Ga5AlP3As3 (P3m1)

The starting structure is that of GaP (F-43m), with 1/2 of the P replaced by As and 1/6 of the Ga replaced by Al in one ordered arrangement.

Structure relaxed by r2SCAN in our DFT code. Also run on that structure: the hybrid HSE06 (our DFT code).

Computing times, on virtual CPUs of a shared AMD EPYC server
Method | k-points | One run
r2SCAN (our DFT code) | 10×10×2 | 1.6 min on 1 CPU
r2SCAN+D3(BJ) (our DFT code) | 10×10×2 | 52 s on 1 CPU
TASK (VASP) | 10×10×2 | not given
HSE06 (our DFT code) | 5×5×1 | 50 s on 2 CPUs
HISS (our DFT code) | 5×5×1 | 53 s on 2 CPUs
One run is the wall time to compute the 12-atom cell from scratch, at fixed geometry with those k-points, plus any analysis of its bands, orbitals and charges, which differs between methods.

The formation energy's elemental references include orthorhombic P. For the thermal conductivity, force constants were fitted to randomly displaced supercells, with k-meshes of their own, for the phonons' Boltzmann equation with three-phonon, four-phonon and isotope scattering. The crystal is perfect, ordered and at its 0 K volume, and conduction and scattering by electrons are left out. With r2SCAN or PBEsol, half of about 90 measured crystals came within a fifth and nine in ten within a factor of 2, not counting the softest and most anharmonic, for which no value is given. A random alloy can conduct several times less than an ordered one, and tens of times less if its masses differ widely. A learned potential lacks long-range dipole forces, and is typically 10 to 25% from DFT.

Property | r2SCAN | HSE06
Band gap (eV) | 1.37 | 1.78
Formation energy (eV/atom) | −0.521 | n/a
Volume per atom (Å³) | 21.52 | n/a
Mean lattice thermal conductivity at 300 K (W/(m K)) | 29.3 | n/a

In r2SCAN the gap is direct; the valence edge is mainly As p; the conduction edge is mainly Ga s and P s. LDA in the program VASP disagrees on the band gap, giving 0.78 eV. PBEsol in our DFT code disagrees on the band gap, giving 0.88 eV. Local-orbital PBEsol in the program CP2K has no result, as it failed a test of convergence.

At 0 K, r2SCAN finds no imaginary vibration at the zone centre.

The crystal is trigonal (P3m1). Its primitive cell in extended XYZ format, in Å:
12
Lattice="3.9335 0 0 -1.9668 3.4065 0 0 0 19.2728" pbc="T T T"
Al 0 0 9.59
P 0 2.271 5.703
P 1.967 1.136 8.837
P 0 0 11.963
Ga 0 0 0.044
Ga 0 2.271 3.343
Ga 1.967 1.136 6.463
Ga 0 2.271 12.723
Ga 1.967 1.136 16.02
As 0 0 2.491
As 0 2.271 15.173
As 1.967 1.136 18.469